Computed properties of YBO2S (Cmc21)

This crystal was derived from YBO2Se (Cmc21) by replacing Se by S.

Method
Our DFT code relaxed the cell in HSE06, with our DFT code's soft PAW datasets, plane waves to 420 eV, Gaussian smearing of 0.02 eV. That geometry also served for G0W0@r2SCAN (VASP). A copy was also relaxed with r2SCAN (our DFT code).

Computing times, on virtual CPUs of a shared AMD EPYC server
Method | k-points | One run
HSE06 (our DFT code) | 5×5×6 | 1.9 min on 2 CPUs
r2SCAN (our DFT code) | 5×5×6 | 63 s on 1 CPU
r2SCAN+D3(BJ) (our DFT code) | 5×5×6 | 32 s on 1 CPU
LMBJ (VASP) | 5×5×6 | not given
DSH (our DFT code) | 3×3×4 | 72 s on 1 CPU
G0W0@r2SCAN (VASP) | 3×3×4 | not given
evGW0@r2SCAN (VASP) | 2×2×3 | not given
G0W0+BSE (VASP) | 5×5×6 | not given
One run is the wall time to compute the 10-atom cell from scratch, at fixed geometry with those k-points, plus any analysis of its bands, orbitals and charges, which differs between methods. One run of DSH (our DFT code) leaves out the run for its permittivity. The time of a method with +BSE in its name includes its semilocal bands and screening, but not the run whose gap it borrows.

The G0W0@r2SCAN gap is rough, as its basis and k-mesh aren't fully converged. The formation energy's elemental references include the S8 molecule.

Structure
{"space_group": "Cmc21 (No. 36)", "abc_angstrom": [5.354, 16.629, 4.146], "angles": [90, 90, 90], "sites": [["B", "4a", 0, 0.04, 0.9112], ["O", "4a", 0, 0.0314, 0.5788], ["O", "4a", 0, 0.1148, 0.0159], ["S", "4a", 0, 0.3, 0.0079], ["Y", "4a", 0, 0.1811, 0.4999]]}

Y has 1 B at 2.90, 3 O at 2.29 to 2.51 and 4 S at 2.70 to 2.89 Å.

Stability
At 0 K, HSE06 finds no imaginary vibration at the zone centre.

Properties
Property | Method and value
Band gap (eV) | HSE06 gives 4.11, G0W0@r2SCAN gives 5.12, r2SCAN gives 3.43
Formation energy (eV/atom) | HSE06 gives −2.715, r2SCAN gives −2.790
Volume per atom (Å³) | HSE06 gives 18.45, r2SCAN gives 18.44
Harmonic-mean electron mass (m_e) | r2SCAN gives 2.300

In HSE06 the gap is indirect. The self-consistent evGW0@r2SCAN in the program VASP gives a band gap of 5.44 eV. Excitons were added by the Bethe-Salpeter equation (G0W0+BSE, in VASP), on r2SCAN bands moved rigidly to the gap of G0W0@r2SCAN. In tests, such excitons' binding energies lay 10 to 90% above those of published calculations. The ions are held still. In a polar crystal their screening weakens the real binding, at times severalfold if it is well under 1 eV. The equation's k-mesh and limited bands can put its refractive index 5% off, or 10% near the absorption edge. Too narrow a borrowed gap puts the excitons too low by as much, and an index too high. In G0W0+BSE, the lowest direct exciton's binding energy is 0.90 eV, the lowest bright exciton's energy is 4.54 eV and the mean refractive index at 589 nm is 1.95. The binding energy counts from the smallest direct gap, and that exciton is dark or weak.